Crystal record: Sc5TiIn2N2 (I4/mmm)

This crystal was built from Ti3InN (Pm-3m) by replacing 83.3% of the Ti by Sc in an ordered pattern.

Method
VASP relaxed the cell in r2SCAN, with PBE PAW potentials (N, Sc_sv, Ti_sv, In_d), a 520 eV cutoff, Gaussian smearing of 0.1 eV. A copy was also relaxed with PBEsol (VASP), the machine-learned potential PET-OMat-S and optPBE-vdW (VASP).

Computing times, on virtual CPUs of a shared Intel Xeon server
Method | k-points | One run
r2SCAN (VASP) | 8×8×8 | 3.1 min on 8 CPUs
PBEsol (VASP) | 8×8×8 | 3 min on 4 CPUs
optPBE-vdW (VASP) | 8×8×8 | 3.2 min on 6 CPUs
PET-OMat-S | n/a | 1.1 s on 1 CPU
One run is the wall time to compute the 10-atom cell from scratch, at fixed geometry with those k-points, plus any analysis of its bands, orbitals and charges, which differs between methods.

optPBE-vdW is a nonlocal van der Waals functional whose exchange was fitted to molecular dimers. The density of states is a broadened average over interpolated bands, and can be 20% or more from the value at the Fermi level itself.

Structure
data_Sc5TiIn2N2
_symmetry_space_group_name_H-M 'I4/mmm'
_symmetry_Int_Tables_number 139
_cell_length_a 6.299
_cell_length_b 6.299
_cell_length_c 8.679
_cell_angle_alpha 90
_cell_angle_beta 90
_cell_angle_gamma 90
loop_
_atom_site_label
_atom_site_fract_x
_atom_site_fract_y
_atom_site_fract_z
N1 0 0 0.2445
Sc1 0.25 0.25 0.25
Sc2 0 0 0.5
Ti1 0 0 0
In1 0 0.5 0

Properties
Property | r2SCAN | PBEsol | PET-OMat-S | optPBE-vdW
Formation energy (eV/atom) | −1.222 | −1.181 | −1.090 | −1.120
Volume per atom (Å³) | 17.22 | 16.72 | 17.35 | 17.37
Bulk modulus (GPa) | n/a | n/a | 110 | n/a
Density of states within 0.4 eV of E_F (states/eV per atom) | 0.52 | 0.52 | n/a | 0.56

It has no band gap in r2SCAN, and the states at the Fermi level are mainly Sc d and Ti d.

Stability
At 0 K, PET-OMat-S finds no imaginary vibration in a supercell of 80 atoms. Its r2SCAN energy of mixing from Ti3InN and Sc3InN in the Pm-3m structure is +21 meV/atom.